Relaxed structures: FeCoGaSi

Films of FeCoGaSi with (110) faces were cut to different thicknesses. Each has the bulk's composition, and bare surfaces. The in-plane lattice was held at the bulk's, and all atoms relaxed.

The (110) surface of FeCoGaSi (F-43m), 3.9 Å film, spin-polarized, relaxed in PBEsol:
8
Lattice="5.5751 0 0 0 3.9422 0 0 0 14.9711" pbc="T T F"
Ga 4.21 0 6.119
Si 1.374 0 6.514
Fe 2.722 1.971 6.542
Co 0.057 1.971 6.644
Co 2.844 0 8.327
Fe 5.51 0 8.429
Si 4.162 1.971 8.457
Ga 1.422 1.971 8.852

The (110) surface of FeCoGaSi (F-43m), 3.9 Å film, spin-polarized, relaxed in r2SCAN (doubtful):
8
Lattice="5.574 0 0 0 3.9414 0 0 0 14.9711" pbc="T T F"
Ga 4.256 0 6.04
Si 1.332 0 6.467
Fe 2.772 1.971 6.453
Co 0.001 1.971 6.664
Co 2.788 0 8.307
Fe 5.559 0 8.518
Si 4.119 1.971 8.504
Ga 1.469 1.971 8.931

The (110) surface of FeCoGaSi (F-43m), 5.9 Å film, relaxed in PBEsol:
12
Lattice="5.5751 0 0 0 3.9422 0 0 0 16.9422" pbc="T T F"
Ga 4.196 0 6.157
Si 1.388 0 6.554
Co 0.001 1.971 6.593
Fe 2.788 1.971 6.577
Co 2.838 0 8.471
Fe 5.511 0 8.471
Ga 1.395 1.971 8.471
Si 4.173 1.971 8.471
Co 0.001 1.971 10.349
Si 1.388 0 10.389
Fe 2.788 1.971 10.366
Ga 4.196 0 10.785

The (110) surface of FeCoGaSi (F-43m), 5.9 Å film, relaxed in r2SCAN:
12
Lattice="5.574 0 0 0 3.9414 0 0 0 16.9422" pbc="T T F"
Ga 4.195 0 6.169
Si 1.388 0 6.55
Co 0.005 1.971 6.588
Fe 2.784 1.971 6.573
Co 2.833 0 8.471
Fe 5.512 0 8.471
Ga 1.396 1.971 8.471
Si 4.171 1.971 8.471
Si 1.388 0 10.392
Co 0.005 1.971 10.354
Fe 2.784 1.971 10.37
Ga 4.195 0 10.773

The (110) surface of FeCoGaSi (F-43m), 7.9 Å film, relaxed in PBEsol:
16
Lattice="5.5751 0 0 0 3.9422 0 0 0 18.9133" pbc="T T F"
Ga 4.192 0 6.162
Si 1.4 0 6.515
Co 0.008 1.971 6.592
Fe 2.78 1.971 6.576
Si 4.172 1.971 8.443
Co 2.8 0 8.492
Fe 5.555 0 8.491
Ga 1.393 1.971 8.484
Ga 4.181 0 10.429
Co 0.012 1.971 10.421
Fe 2.768 1.971 10.422
Si 1.385 0 10.47
Co 2.796 0 12.321
Fe 5.567 0 12.337
Si 4.188 1.971 12.398
Ga 1.405 1.971 12.751

The (110) surface of FeCoGaSi (F-43m), 7.9 Å film, relaxed in r2SCAN:
16
Lattice="5.574 0 0 0 3.9414 0 0 0 18.9133" pbc="T T F"
Ga 4.193 0 6.166
Si 1.399 0 6.516
Co 0.01 1.971 6.587
Fe 2.777 1.971 6.573
Si 4.171 1.971 8.437
Co 2.799 0 8.493
Fe 5.554 0 8.491
Ga 1.393 1.971 8.481
Ga 4.18 0 10.432
Co 0.012 1.971 10.421
Fe 2.767 1.971 10.422
Si 1.384 0 10.477
Co 2.797 0 12.326
Fe 5.564 0 12.341
Si 4.186 1.971 12.397
Ga 1.406 1.971 12.748
